Computed properties of PbSc2GeO6 (R3)

This crystal was derived from PbBi2SnO6 (R3) by replacing Bi by Sc, then replacing Sn by Ge.

The geometry is from r2SCAN (our DFT code, 500 eV cutoff) under symmetry constraints. Single-point runs followed with the hybrid HSE06 (VASP). Values from PBEsol (our DFT code) follow a separate relaxation.

Computing times, on virtual CPUs of a shared AMD EPYC server
Method | k-points | One run
r2SCAN (our DFT code) | 7×7×7 | 85 s on 1 CPU
PBEsol (our DFT code) | 7×7×7 | 61 s on 1 CPU
r2SCAN+rVV10 (our DFT code) | 7×7×7 | 63 s on 1 CPU
HISS (our DFT code) | 7×7×7 | 83 s on 6 CPUs
HSE06 (VASP) | 6×6×6 | not given
RPA@r2SCAN (VASP) | n/a | not given
One run is the wall time to compute the 10-atom cell from scratch, at fixed geometry with those k-points, plus any analysis of its bands, orbitals and charges, which differs between methods. HSE06 (VASP) takes its exact exchange from every second k-point along each axis. The RPA's time for a cell covers about twenty starts of its program, on the primitive cell and several k-meshes, which count as one run.

Spin-orbit coupling is left out of the properties listed below, though the crystal holds Pb.

data_PbSc2GeO6
_symmetry_space_group_name_H-M 'R3'
_symmetry_Int_Tables_number 146
_cell_length_a 5.39
_cell_length_b 5.39
_cell_length_c 14.663
_cell_angle_alpha 90
_cell_angle_beta 90
_cell_angle_gamma 120
loop_
_atom_site_label
_atom_site_fract_x
_atom_site_fract_y
_atom_site_fract_z
O1 0.0144 0.6526 0.132
O2 0.1097 0.3651 0.2812
Ge1 0 0 0.5264
Pb1 0 0 0.9835
Sc1 0 0 0.2094
Sc2 0 0 0.7282

Sc has 6 O at 2.04 to 2.22 Å; Ge has 6 O at 1.91 to 1.95 Å; Pb has 3 O at 2.37 Å.

At 0 K, r2SCAN finds no imaginary vibration at the zone centre. The RPA's numerical error is about 5 meV per atom in a crystal with a clear gap and 15 in one without, or at times three times that, so it doesn't resolve smaller differences. In RPA@r2SCAN (VASP), at the r2SCAN geometry, this crystal's formation energy from the elements is −2.628 eV/atom.

Band gap (eV): r2SCAN gives 2.78, HSE06 gives 3.52, PBEsol gives 2.29
Formation energy (eV/atom): r2SCAN gives −2.617, PBEsol gives −2.475
Volume per atom (Å³): r2SCAN gives 12.30, PBEsol gives 12.19
Bulk modulus (GPa): PBEsol gives 155
Harmonic-mean electron mass (m_e): r2SCAN gives 0.796, PBEsol gives 0.745
Harmonic-mean hole mass (m_e): r2SCAN gives 2.59, PBEsol gives 2.51

In r2SCAN the gap is indirect; the valence edge is mainly O p; the conduction edge is mainly Pb p and Sc d.